Crystal record: Ag2YInTe4 (I-4)

Ag2YInTe4 was built from AgInTe2 (I-42d) by making a 1 + 1 superlattice of In and Y (001) planes.

How was it computed?
Structure relaxed by LDA in the program GPAW. Also run on that structure: the hybrid HSE06@PBE (GPAW) and SCAN (GPAW). Relaxed separately: the machine-learned potential PET-OMat-S.

Computing times, on virtual CPUs of a shared server
Method | k-points | One run
LDA (GPAW) | 5×5×5 | 3.1 min on 2 CPUs
SCAN (GPAW) | 5×5×5 | 4.2 min on 8 CPUs
HSE06@PBE (GPAW) | 3×3×3 | 2.5 min on 4 CPUs
PET-OMat-S | n/a | under 1 s on 1 CPU
One run is the wall time to compute the 8-atom cell from scratch, at fixed geometry with those k-points, plus any analysis of its bands, orbitals and charges, which differs between methods.

Spin-orbit coupling is left out of the properties listed below, though the crystal holds Te.

What does the calculation predict?
Band gap (eV): LDA gives 1.07, HSE06@PBE gives 1.93, SCAN gives 1.36
Formation energy (eV/atom): LDA gives −0.421, PET-OMat-S gives −0.523
Volume per atom (Å³): LDA gives 32.87, PET-OMat-S gives 36.36
Bulk modulus (GPa): PET-OMat-S gives 34

In LDA the gap is nearly direct; the valence edge is mainly Te p and Ag d.

What is known of its stability?
At 0 K, PET-OMat-S finds no imaginary vibration in a supercell of 64 atoms.

Where are the atoms?
The crystal is tetragonal (I-4). Its primitive cell in JSON:
{"lattice_angstrom": [[6.3555, 0.0, 0.0], [0.0, 6.3555, 0.0], [3.1777, -3.1777, 6.511]], "species": ["Ag", "Ag", "Y", "In", "Te", "Te", "Te", "Te"], "fractional": [[0.0, 0.0, 0.0], [0.75, 0.75, 0.5], [0.5, 0.5, 0.0], [0.25, 0.25, 0.5], [0.1041, 0.3694, 0.2585], [0.3694, 0.6374, 0.7415], [0.8891, 0.1041, 0.7415], [0.6374, 0.8891, 0.2585]]}

Y has 4 Te at 2.90 Å; In has 4 Te at 2.77 Å; Ag has 4 Te at 2.71 to 2.72 Å.